Relaxed structures: YAlO3

In YAlO3, every Al atom was replaced by B or Lu. Each began in the structure of YAlO3, and the atoms and the lattice relaxed within its symmetry.

YAlO3 (Pnma), relaxed in rev-vdW-DF2 (CP2K):
{"group": "Pnma", "cell": {"a": 5.352, "b": 7.411, "c": 5.2}, "sites": [["Al", "4a", 0, 0, 0], ["O", "4c", 0.0229, 0.75, 0.0862], ["O", "8d", 0.2058, 0.5455, 0.7056], ["Y", "4c", 0.0533, 0.25, 0.4878]]}

YBO3 (Pnma), unstable to distortion according to a learned potential, relaxed in r2SCAN (our DFT code) (doubtful: two programs disagree under PBEsol):
{"group": "Pnma", "cell": {"a": 5.976, "b": 8.613, "c": 4.449}, "sites": [["B", "4a", 0, 0, 0], ["O", "4c", 0.0129, 0.75, 0.1287], ["O", "8d", 0.1051, 0.5437, 0.7599], ["Y", "4c", 0.1458, 0.25, 0.4583]]}

YBO3 (Pnma), unstable to distortion according to a learned potential, relaxed in PBEsol (our DFT code) (doubtful: it relaxed to a cell whose proportions differ from the given one's by over 8%):
{"group": "Pnma", "cell": {"a": 5.901, "b": 7.996, "c": 4.475}, "sites": [["B", "4a", 0, 0, 0], ["O", "4c", 0.0071, 0.75, 0.0962], ["O", "8d", 0.1141, 0.5349, 0.7505], ["Y", "4c", 0.1331, 0.25, 0.4665]]}

YLuO3 (Pnma), relaxed in r2SCAN+D3(BJ) (our DFT code):
{"group": "Pnma", "cell": {"a": 5.844, "b": 8.215, "c": 5.562}, "sites": [["Lu", "4a", 0, 0, 0], ["O", "4c", 0.0748, 0.75, 0.1464], ["O", "8d", 0.19, 0.5777, 0.6861], ["Y", "4c", 0.0579, 0.25, 0.4792]]}

YLuO3 (Pnma), relaxed in rev-vdW-DF2 (CP2K):
{"group": "Pnma", "cell": {"a": 5.867, "b": 8.238, "c": 5.582}, "sites": [["Lu", "4a", 0, 0, 0], ["O", "4c", 0.0738, 0.75, 0.1447], ["O", "8d", 0.1883, 0.5766, 0.6844], ["Y", "4c", 0.0574, 0.25, 0.481]]}
